Relaxed structures: BaPbTi2O6

In BaPbTi2O6, one O atom in 18 (next to 1 Ti) was replaced by N or F. All runs used one cell of 30 atoms, in which the atoms and the lattice relaxed.

BaPbTi2O6 (I4mm), relaxed in PBE (VASP):
{"group": "I4mm", "cell": {"a": 5.502, "c": 9.284}, "sites": [["Ba", "2a", 0, 0, 0.5437], ["O", "4b", 0, 0.5, 0.4859], ["O", "8c", 0.2462, 0.2462, 0.2502], ["Pb", "2a", 0, 0, 0.0815], ["Ti", "4b", 0, 0.5, 0.2961]]}

N substituting for O (next to 1 Ti) in BaPbTi2O6 (I4mm), 1 in 18, spin-polarized, relaxed in PBE (VASP):
30
Lattice="-3.5272 2.9688 -3.8968 3.5404 -2.953 -3.8968 -7.5059 -8.9583 -3.8659" pbc="T T T"
O -9.234 -7.473 -9.679
O -6.331 -7.359 -9.73
Ba -7.199 -9.193 -7.797
O -4.461 -8.906 -7.774
Pb -4.431 -6.434 -7.773
O -8.056 -5.988 -7.778
O -2.003 -5.972 -7.772
Ba -2.199 -3.226 -7.749
O -9.273 -7.464 -5.862
O -4.249 -1.524 -5.867
Ti -4.16 -9.204 -5.835
O -6.362 -7.377 -5.828
O -3.235 -7.439 -5.85
O -0.314 -7.337 -5.821
Ti -7.709 -6.241 -5.834
Ti -1.668 -6.209 -5.816
O -6.773 -4.482 -5.8
O -0.738 -4.456 -5.787
O -3.853 -4.401 -5.816
Ti -5.197 -3.263 -5.815
Ti 0.863 -3.247 -5.84
O -1.351 -1.391 -5.84
Ti -2.709 -0.254 -5.84
Pb -2.973 2.433 -3.953
Ba -4.711 -6.213 -3.876
O -1.978 -5.912 -3.872
O 0.543 -3.011 -3.899
O -2.965 -0.019 -3.884
Pb -1.873 -3.433 -3.831
N -1.261 -1.48 -1.943

F substituting for O (next to 1 Ti) in BaPbTi2O6 (I4mm), 1 in 18, spin-polarized, relaxed in PBE (VASP):
30
Lattice="-3.2013 2.6758 -3.9722 3.1949 -2.6834 -3.9722 -7.6804 -9.1666 -3.987" pbc="T T T"
O -6.393 -7.682 -9.953
O -4.756 -8.993 -7.951
Pb -10.436 -6.722 -7.974
O -7.988 -6.368 -7.955
Pb -4.735 -6.443 -7.954
O -5.378 -3.253 -7.954
Ba -2.409 -3.212 -7.986
Ba -7.508 -9.298 -7.922
Ti -4.566 -9.172 -5.976
O -3.479 -7.495 -6.014
Ti -7.775 -6.489 -5.954
Ti -2.02 -6.117 -5.982
O -3.805 -4.593 -5.956
Ti -5.213 -3.447 -5.961
Ti 0.309 -2.868 -5.961
O -4.107 -1.738 -6.008
O -1.188 -1.613 -5.961
Ti -2.629 -0.406 -5.961
O -6.391 -7.67 -5.948
O -6.673 -4.812 -5.922
O -0.912 -4.431 -5.93
O -1.576 1.282 -5.913
Ba -4.923 -6.279 -3.982
Pb -2.256 -3.456 -3.962
O -5.422 -3.292 -3.986
O 0.383 -2.949 -3.968
O -2.793 -0.243 -3.981
O -3.81 -4.589 -2.016
F -1.232 -1.57 -1.989
O -1.561 1.291 -2.019
